Relaxed structures: Ta5Ru

In Ta5Ru, every Ta atom was replaced by Ti, Nb or Mo. Each began in the structure of Ta5Ru, and the atoms and the lattice relaxed within its symmetry.

Ta5Ru (P4/mmm), relaxed in r2SCAN+SOC (our DFT code):
{"group": "P4/mmm", "cell": {"a": 3.218, "c": 9.953}, "sites": [["Ru", "1d", 0.5, 0.5, 0.5], ["Ta", "1a", 0, 0, 0], ["Ta", "2g", 0, 0, 0.3417], ["Ta", "2h", 0.5, 0.5, 0.1699]]}

Ta5Ru (P4/mmm), relaxed in OFR2 (VASP):
{"group": "P4/mmm", "cell": {"a": 3.21, "c": 9.879}, "sites": [["Ru", "1d", 0.5, 0.5, 0.5], ["Ta", "1a", 0, 0, 0], ["Ta", "2g", 0, 0, 0.3412], ["Ta", "2h", 0.5, 0.5, 0.1696]]}

Ti5Ru (P4/mmm), relaxed in r2SCAN+SOC (our DFT code):
{"group": "P4/mmm", "cell": {"a": 3.043, "c": 10.581}, "sites": [["Ru", "1d", 0.5, 0.5, 0.5], ["Ti", "1a", 0, 0, 0], ["Ti", "2g", 0, 0, 0.356], ["Ti", "2h", 0.5, 0.5, 0.1819]]}

Ti5Ru (P4/mmm), relaxed in OFR2 (VASP):
{"group": "P4/mmm", "cell": {"a": 3.024, "c": 10.546}, "sites": [["Ru", "1d", 0.5, 0.5, 0.5], ["Ti", "1a", 0, 0, 0], ["Ti", "2g", 0, 0, 0.3556], ["Ti", "2h", 0.5, 0.5, 0.1817]]}

Nb5Ru (P4/mmm), relaxed in r2SCAN+SOC (our DFT code):
{"group": "P4/mmm", "cell": {"a": 3.24, "c": 9.835}, "sites": [["Nb", "1a", 0, 0, 0], ["Nb", "2g", 0, 0, 0.3404], ["Nb", "2h", 0.5, 0.5, 0.1692], ["Ru", "1d", 0.5, 0.5, 0.5]]}

Nb5Ru (P4/mmm), relaxed in OFR2 (VASP):
{"group": "P4/mmm", "cell": {"a": 3.221, "c": 9.765}, "sites": [["Nb", "1a", 0, 0, 0], ["Nb", "2g", 0, 0, 0.3402], ["Nb", "2h", 0.5, 0.5, 0.1693], ["Ru", "1d", 0.5, 0.5, 0.5]]}

Mo5Ru (P4/mmm), unstable to distortion according to a learned potential, relaxed in r2SCAN+SOC (our DFT code):
{"group": "P4/mmm", "cell": {"a": 3.135, "c": 9.385}, "sites": [["Mo", "1a", 0, 0, 0], ["Mo", "2g", 0, 0, 0.3298], ["Mo", "2h", 0.5, 0.5, 0.1691], ["Ru", "1d", 0.5, 0.5, 0.5]]}

Mo5Ru (P4/mmm), unstable to distortion according to a learned potential, relaxed in OFR2 (VASP):
{"group": "P4/mmm", "cell": {"a": 3.124, "c": 9.34}, "sites": [["Mo", "1a", 0, 0, 0], ["Mo", "2g", 0, 0, 0.3301], ["Mo", "2h", 0.5, 0.5, 0.1691], ["Ru", "1d", 0.5, 0.5, 0.5]]}

Mo5Ru (P4/mmm), held on the lattice of Ta5Ru, relaxed in r2SCAN (our DFT code):
{"group": "P4/mmm", "cell": {"a": 3.221, "c": 9.941}, "sites": [["Mo", "1a", 0, 0, 0], ["Mo", "2g", 0, 0, 0.3267], ["Mo", "2h", 0.5, 0.5, 0.1681], ["Ru", "1d", 0.5, 0.5, 0.5]]}

Mo5Ru (P4/mmm), held on the lattice of Ta5Ru, relaxed in PBEsol (our DFT code):
{"group": "P4/mmm", "cell": {"a": 3.206, "c": 9.833}, "sites": [["Mo", "1a", 0, 0, 0], ["Mo", "2g", 0, 0, 0.327], ["Mo", "2h", 0.5, 0.5, 0.1679], ["Ru", "1d", 0.5, 0.5, 0.5]]}

Mo5Ru (P4/mmm), held on the lattice of Ta5Ru, relaxed in r2SCAN+SOC (our DFT code):
{"group": "P4/mmm", "cell": {"a": 3.218, "c": 9.953}, "sites": [["Mo", "1a", 0, 0, 0], ["Mo", "2g", 0, 0, 0.3267], ["Mo", "2h", 0.5, 0.5, 0.168], ["Ru", "1d", 0.5, 0.5, 0.5]]}

Mo5Ru (P4/mmm), held on the lattice of Ta5Ru, relaxed in OFR2 (VASP):
{"group": "P4/mmm", "cell": {"a": 3.21, "c": 9.88}, "sites": [["Mo", "1a", 0, 0, 0], ["Mo", "2g", 0, 0, 0.3269], ["Mo", "2h", 0.5, 0.5, 0.168], ["Ru", "1d", 0.5, 0.5, 0.5]]}
